Monoclinic Mg3SbAs from first principles

This crystal was derived from Mg3Sb2 (P-3m1) by replacing 50% of the Sb by As in an ordered pattern.

The geometry is from PBE (VASP, 370 eV cutoff) under symmetry constraints. Single-point runs followed with the hybrid HSE06 (VASP). Values from the machine-learned potential PET-MAD-S 1.6 follow a separate relaxation.

Computing times, on virtual CPUs of a shared server
Method | k-points | One run
PBE (VASP) | 6×6×6 | 2.2 min on 1 CPU
r2SCAN (VASP) | 6×6×6 | 3.1 min on 2 CPUs
HSE06 (VASP) | 3×3×3 | 2.8 min on 2 CPUs
PET-MAD-S 1.6 | n/a | under 1 s on 1 CPU
One run is the wall time to compute the 10-atom cell from scratch, at fixed geometry with those k-points, plus any analysis of its bands, orbitals and charges, which differs between methods.

A machine-learned potential finds that this structure, once disturbed, distorts and gains at least 10 meV per atom. The HSE06 k-mesh misses a band edge, which was reached by a step of 0.18 eV along the PBE bands.

Property | PBE | HSE06 | PET-MAD-S 1.6
Band gap (eV) | 0.41 | 0.97 | n/a
Formation energy (eV/atom) | −0.470 | n/a | −0.608
Volume per atom (Å³) | 24.23 | n/a | 23.70
Bulk modulus (GPa) | 46 | n/a | 48
Harmonic-mean hole mass (m_e) | 0.15 | n/a | n/a
Shear modulus (GPa) | 19 | n/a | 20

In PBE the gap is indirect; the valence edge is mainly Sb p and As p; the conduction edge is mainly Mg s.

At 0 K, PBE finds it unstable, with imaginary vibration at the zone centre (down to 59i cm⁻¹).

data_Mg3SbAs
_symmetry_space_group_name_H-M 'C2/m'
_symmetry_Int_Tables_number 12
_cell_length_a 15.904
_cell_length_b 4.483
_cell_length_c 7.675
_cell_angle_alpha 90
_cell_angle_beta 117.7
_cell_angle_gamma 90
loop_
_atom_site_label
_atom_site_fract_x
_atom_site_fract_y
_atom_site_fract_z
Mg1 0 0 0
Mg2 0 0.5 0.5
Mg3 0.1811 0 0.4973
Mg4 0.6819 0 0.0319
As1 0.6194 0 0.2929
Sb1 0.1108 0 0.7797